Relaxed structures: Pd8Ge3Si

In Pd8Ge3Si, every Ge atom was replaced by Ta or Pb. Each began in the structure of Pd8Ge3Si, and the atoms and the lattice relaxed within its symmetry.

Pd8Ge3Si (P-6m2), unstable to distortion according to a learned potential, relaxed in PBEsol (VASP):
{"group": "P-6m2", "cell": {"a": 4.232, "c": 11.18}, "sites": [["Ge", "1f", "2/3", "1/3", 0.5], ["Ge", "2h", "1/3", "2/3", 0.2565], ["Pd", "1c", "1/3", "2/3", 0], ["Pd", "1d", "1/3", "2/3", 0.5], ["Pd", "2g", 0, 0, 0.1208], ["Pd", "2g", 0, 0, 0.3724], ["Pd", "2i", "2/3", "1/3", 0.2358], ["Si", "1e", "2/3", "1/3", 0]]}

Pd8Ta3Si (P-6m2), unstable to distortion according to a learned potential, relaxed in PBEsol (VASP):
{"group": "P-6m2", "cell": {"a": 4.43, "c": 10.751}, "sites": [["Pd", "1c", "1/3", "2/3", 0], ["Pd", "1d", "1/3", "2/3", 0.5], ["Pd", "2g", 0, 0, 0.1267], ["Pd", "2g", 0, 0, 0.3747], ["Pd", "2i", "2/3", "1/3", 0.2387], ["Si", "1e", "2/3", "1/3", 0], ["Ta", "1f", "2/3", "1/3", 0.5], ["Ta", "2h", "1/3", "2/3", 0.2543]]}

Pd8Pb3Si (P-6m2), unstable to distortion according to a learned potential, relaxed in PBEsol (VASP):
{"group": "P-6m2", "cell": {"a": 4.498, "c": 11.483}, "sites": [["Pb", "1f", "2/3", "1/3", 0.5], ["Pb", "2h", "1/3", "2/3", 0.2571], ["Pd", "1c", "1/3", "2/3", 0], ["Pd", "1d", "1/3", "2/3", 0.5], ["Pd", "2g", 0, 0, 0.1159], ["Pd", "2g", 0, 0, 0.3716], ["Pd", "2i", "2/3", "1/3", 0.2057], ["Si", "1e", "2/3", "1/3", 0]]}

Pd8Pb3Si (P-6m2), held on the lattice of Pd8Ge3Si, relaxed in r2SCAN (VASP):
{"group": "P-6m2", "cell": {"a": 4.237, "c": 11.441}, "sites": [["Pb", "1f", "2/3", "1/3", 0.5], ["Pb", "2h", "1/3", "2/3", 0.2611], ["Pd", "1c", "1/3", "2/3", 0], ["Pd", "1d", "1/3", "2/3", 0.5], ["Pd", "2g", 0, 0, 0.1143], ["Pd", "2g", 0, 0, 0.3709], ["Pd", "2i", "2/3", "1/3", 0.2064], ["Si", "1e", "2/3", "1/3", 0]]}

Pd8Pb3Si (P-6m2), held on the lattice of Pd8Ge3Si, relaxed in PBEsol (VASP):
{"group": "P-6m2", "cell": {"a": 4.232, "c": 11.181}, "sites": [["Pb", "1f", "2/3", "1/3", 0.5], ["Pb", "2h", "1/3", "2/3", 0.259], ["Pd", "1c", "1/3", "2/3", 0], ["Pd", "1d", "1/3", "2/3", 0.5], ["Pd", "2g", 0, 0, 0.1156], ["Pd", "2g", 0, 0, 0.371], ["Pd", "2i", "2/3", "1/3", 0.2112], ["Si", "1e", "2/3", "1/3", 0]]}
